Relaxed structures: Ta5Rh

In Ta5Rh, every Rh atom was replaced by Cu or Pd. Each began in the structure of Ta5Rh, and the atoms and the lattice relaxed within its symmetry.

Ta5Rh (P4/mmm), relaxed in PBEsol (our DFT code):
{"group": "P4/mmm", "cell": {"a": 3.24, "c": 9.679}, "sites": [["Rh", "1d", 0.5, 0.5, 0.5], ["Ta", "1a", 0, 0, 0], ["Ta", "2g", 0, 0, 0.3396], ["Ta", "2h", 0.5, 0.5, 0.1704]]}

Ta5Rh (P4/mmm), relaxed in BEEF-vdW (VASP):
{"group": "P4/mmm", "cell": {"a": 3.278, "c": 9.833}, "sites": [["Rh", "1d", 0.5, 0.5, 0.5], ["Ta", "1a", 0, 0, 0], ["Ta", "2g", 0, 0, 0.3387], ["Ta", "2h", 0.5, 0.5, 0.1702]]}

Ta5Rh (P4/mmm), relaxed in LDA (Quantum ESPRESSO):
{"group": "P4/mmm", "cell": {"a": 3.218, "c": 9.582}, "sites": [["Rh", "1d", 0.5, 0.5, 0.5], ["Ta", "1a", 0, 0, 0], ["Ta", "2g", 0, 0, 0.3394], ["Ta", "2h", 0.5, 0.5, 0.1704]]}

Ta5Cu (P4/mmm), relaxed in PBEsol (our DFT code):
{"group": "P4/mmm", "cell": {"a": 3.288, "c": 9.236}, "sites": [["Cu", "1d", 0.5, 0.5, 0.5], ["Ta", "1a", 0, 0, 0], ["Ta", "2g", 0, 0, 0.3459], ["Ta", "2h", 0.5, 0.5, 0.1758]]}

Ta5Cu (P4/mmm), relaxed in LDA (Quantum ESPRESSO):
{"group": "P4/mmm", "cell": {"a": 3.267, "c": 9.111}, "sites": [["Cu", "1d", 0.5, 0.5, 0.5], ["Ta", "1a", 0, 0, 0], ["Ta", "2g", 0, 0, 0.3467], ["Ta", "2h", 0.5, 0.5, 0.1763]]}

Ta5Pd (P4/mmm), relaxed in PBEsol (our DFT code):
{"group": "P4/mmm", "cell": {"a": 3.282, "c": 9.564}, "sites": [["Pd", "1d", 0.5, 0.5, 0.5], ["Ta", "1a", 0, 0, 0], ["Ta", "2g", 0, 0, 0.3346], ["Ta", "2h", 0.5, 0.5, 0.171]]}

Ta5Pd (P4/mmm), relaxed in BEEF-vdW (VASP):
{"group": "P4/mmm", "cell": {"a": 3.317, "c": 9.757}, "sites": [["Pd", "1d", 0.5, 0.5, 0.5], ["Ta", "1a", 0, 0, 0], ["Ta", "2g", 0, 0, 0.3327], ["Ta", "2h", 0.5, 0.5, 0.1705]]}
